Computed properties of MgSnTa2O8 (Amm2)

This crystal was built from MgSiV2O8 (Amm2; itself made from PVO4 by substitution) by replacing Si by Sn, then replacing V by Ta.

Quantum ESPRESSO relaxed the cell in PBE, with GBRV 1.5 ultrasoft PBE pseudopotentials, cutoffs of 60 Ry for the orbitals and 480 Ry for the density, and Gaussian smearing of 0.02 eV. That geometry also served for the hybrid HSE06 (VASP). A copy was also relaxed with the machine-learned potential SevenNet-l3i5.

Computing times, on virtual CPUs of a shared server
Method | k-points | One run
PBE (Quantum ESPRESSO) | 4×5×5 | 2.8 min on 6 CPUs
mBJ (VASP) | 4×5×5 | not given
HSE06 (VASP) | 2×3×3 | not given
SevenNet-l3i5 | n/a | 1 s on 1 CPU
One run is the wall time to compute the 12-atom cell from scratch, at fixed geometry with those k-points, plus any analysis of its bands, orbitals and charges, which differs between methods.

{"space_group": "Amm2 (No. 38)", "abc_angstrom": [6.361, 5.684, 9.385], "angles": [90, 90, 90], "sites": [["O", "4e", 0.5, 0.2689, 0.0165], ["O", "4d", 0, 0.2381, 0.4859], ["O", "4c", 0.2697, 0, 0.2981], ["O", "4c", 0.2337, 0, 0.7062], ["Mg", "2b", 0.5, 0, 0.1618], ["Sn", "2a", 0, 0, 0.8373], ["Ta", "4c", 0.2614, 0, 0.4937]]}

Band gap (eV): PBE gives 2.24, HSE06 gives 3.63
Formation energy (eV/atom): PBE gives −2.298
Volume per atom (Å³): PBE gives 14.14, SevenNet-l3i5 gives 14.18
Harmonic-mean electron mass (m_e): PBE gives 1.025
Harmonic-mean hole mass (m_e): PBE gives 1.53

In PBE the gap is indirect; the valence edge is mainly O p; the conduction edge is mainly Ta d. mBJ in the program VASP disagrees on the harmonic-mean electron mass, giving 1.287 m_e.

At 0 K, SevenNet-l3i5 finds it unstable, with imaginary vibration at the zone centre (down to 123i cm⁻¹).